Relaxed structures: WSe2

In WSe2, one W atom in 8 was replaced by Co, Cu or Pt. All runs used one cell of 24 atoms, in which the atoms and the lattice relaxed.

Co substituting for W in WSe2 (P63/mmc), 1 in 8, spin-polarized, relaxed in r2SCAN+rVV10 (VASP):
{"group": "P-6m2", "cell": {"a": 6.637, "c": 13.09}, "sites": [["Co", "1a", 0, 0, 0], ["Se", "2g", 0, 0, 0.3729], ["Se", "2i", "2/3", "1/3", 0.1288], ["Se", "6n", 0.0002, 0.5001, 0.3729], ["Se", "6n", 0.1639, 0.3278, 0.1226], ["W", "1f", "2/3", "1/3", 0.5], ["W", "3j", 0.5031, 0.0062, 0], ["W", "3k", 0.1666, 0.3332, 0.5]]}

Co substituting for W in WSe2 (P63/mmc), 1 in 8, spin-polarized, relaxed in rev-vdW-DF2 (VASP):
{"group": "P-6m2", "cell": {"a": 6.627, "c": 13.001}, "sites": [["Co", "1a", 0, 0, 0], ["Se", "2g", 0, 0, 0.3706], ["Se", "2i", "2/3", "1/3", 0.1312], ["Se", "6n", 0.0002, 0.5001, 0.3705], ["Se", "6n", 0.1628, 0.3255, 0.1245], ["W", "1f", "2/3", "1/3", 0.5], ["W", "3j", 0.5031, 0.0062, 0], ["W", "3k", 0.1666, 0.3332, 0.5]]}

Cu substituting for W in WSe2 (P63/mmc), 1 in 8, relaxed in r2SCAN+rVV10 (VASP):
24
Lattice="6.6739 -0.004 -0.0519 -3.3404 5.7778 0.0519 -0.1112 0.0642 13.1236" pbc="T T T"
Se 1.871 0.841 1.429
Se 3.368 3.826 1.62
Se 5.121 0.972 1.714
Se 0.042 3.739 1.766
W 3.266 1.869 3.24
W 1.674 4.804 3.269
W -1.662 4.897 3.292
Cu -0.498 2.209 3.568
Se 1.368 1.132 4.724
Se 3.339 3.843 4.885
Se 4.75 0.877 5.001
Se -0.062 4.108 5.052
Se -0.09 1.973 8.2
Se 3.242 1.971 8.176
Se -1.763 4.866 8.228
Se 1.582 4.857 8.208
W 1.591 1.003 9.846
W 4.928 1.002 9.814
W 3.26 3.888 9.845
W -0.08 3.891 9.866
Se -0.067 1.96 11.515
Se 3.276 1.957 11.491
Se -1.733 4.844 11.543
Se 1.599 4.847 11.519

Cu substituting for W in WSe2 (P63/mmc), 1 in 8, relaxed in rev-vdW-DF2 (VASP):
24
Lattice="6.6627 0.0009 -0.0476 -3.3305 5.7706 0.0476 -0.1033 0.0596 13.0461" pbc="T T T"
Se 1.86 0.847 1.406
Se 3.37 3.822 1.576
Se 5.112 0.974 1.667
Se 0.045 3.737 1.714
W 3.269 1.88 3.225
W 1.686 4.795 3.247
W -1.661 4.88 3.273
Cu -0.484 2.2 3.535
Se 1.371 1.129 4.731
Se 3.343 3.838 4.894
Se 4.752 0.87 5
Se -0.045 4.102 5.048
Se -0.085 1.969 8.122
Se 3.242 1.97 8.1
Se -1.752 4.859 8.148
Se 1.588 4.851 8.132
W 1.592 1.001 9.789
W 4.924 1.003 9.76
W -0.074 3.886 9.807
W 3.261 3.885 9.789
Se -0.063 1.957 11.476
Se 3.274 1.956 11.455
Se -1.724 4.838 11.503
Se 1.602 4.843 11.481

Pt substituting for W in WSe2 (P63/mmc), 1 in 8, relaxed in r2SCAN+rVV10 (VASP):
24
Lattice="6.7744 -0.0384 -0.0445 -3.4205 5.7203 0.0096 -0.0962 -0.0314 13.1811" pbc="T T T"
Se 1.947 0.819 1.428
Se -0.09 3.869 1.594
Se 3.21 3.846 1.668
Se 5.17 1.056 1.787
Pt 0.483 1.935 3.058
W 3.32 1.871 3.31
W -1.829 4.825 3.282
W 1.503 4.812 3.351
Se -0.218 3.595 4.783
Se 3.225 3.841 4.92
Se 1.687 0.904 4.969
Se 4.782 0.826 5.129
Se 3.278 1.845 8.205
Se -0.104 1.858 8.227
Se -1.815 4.719 8.229
Se 1.566 4.698 8.204
W 4.986 0.893 9.846
W 1.602 0.914 9.875
W -0.109 3.773 9.878
W 3.271 3.758 9.854
Se -0.085 1.864 11.539
Se 3.308 1.852 11.513
Se -1.798 4.722 11.537
Se 1.589 4.712 11.523

Pt substituting for W in WSe2 (P63/mmc), 1 in 8, relaxed in rev-vdW-DF2 (VASP):
24
Lattice="6.7588 -0.0404 -0.0397 -3.4144 5.7165 0.0095 -0.0872 -0.0263 13.0973" pbc="T T T"
Se 1.939 0.813 1.379
Se 3.203 3.831 1.626
Se -0.103 3.866 1.564
Se 5.15 1.051 1.734
Pt 0.467 1.913 3.056
W 3.303 1.86 3.287
W -1.835 4.837 3.264
W 1.509 4.799 3.322
Se -0.219 3.61 4.79
Se 3.216 3.828 4.919
Se 1.695 0.902 4.995
Se 4.786 0.835 5.114
Se -0.093 1.864 8.146
Se 3.282 1.85 8.126
Se -1.801 4.722 8.148
Se 1.571 4.701 8.124
W 1.608 0.919 9.814
W 4.984 0.897 9.788
W -0.099 3.777 9.817
W 3.27 3.762 9.795
Se -0.076 1.869 11.497
Se 3.311 1.856 11.473
Se -1.787 4.722 11.493
Se 1.592 4.714 11.485
